Relaxed structures: Al2PAs

A uniaxial stress strained Al2PAs along [0001]. Positive strain is tensile. Indices refer to the conventional cell of the ordered crystal (R3m). On the cubic axes of the simpler crystal in which P and As aren't told apart, [0001] is of the type <111>. The atoms and the rest of the lattice relaxed, so that the only stress is the imposed one.

Al2PAs (R3m), -0.5% uniaxial strain along [0001], relaxed in PBEsol (Quantum ESPRESSO):
{"group": "R3m", "cell": {"a": 3.944, "c": 19.201}, "sites": [["Al", "3a", 0, 0, 0.5024], ["Al", "3a", 0, 0, 0.9973], ["As", "3a", 0, 0, 0.1248], ["P", "3a", 0, 0, 0.6255]]}

Al2PAs (R3m), +0.5% uniaxial strain along [0001], relaxed in PBEsol (Quantum ESPRESSO):
{"group": "R3m", "cell": {"a": 3.936, "c": 19.394}, "sites": [["Al", "3a", 0, 0, 0.0024], ["Al", "3a", 0, 0, 0.4973], ["As", "3a", 0, 0, 0.8755], ["P", "3a", 0, 0, 0.3748]]}

Al2PAs (R3m), +1% uniaxial strain along [0001], relaxed in PBEsol (Quantum ESPRESSO):
{"group": "R3m", "cell": {"a": 3.932, "c": 19.491}, "sites": [["Al", "3a", 0, 0, 0.0023], ["Al", "3a", 0, 0, 0.4971], ["As", "3a", 0, 0, 0.8756], ["P", "3a", 0, 0, 0.375]]}

Al2PAs (R3m), +1% uniaxial strain along [0001], other dimensions held, relaxed in PBEsol (Quantum ESPRESSO):
{"group": "R3m", "cell": {"a": 3.941, "c": 19.491}, "sites": [["Al", "3a", 0, 0, 0.0023], ["Al", "3a", 0, 0, 0.4972], ["As", "3a", 0, 0, 0.8755], ["P", "3a", 0, 0, 0.3749]]}
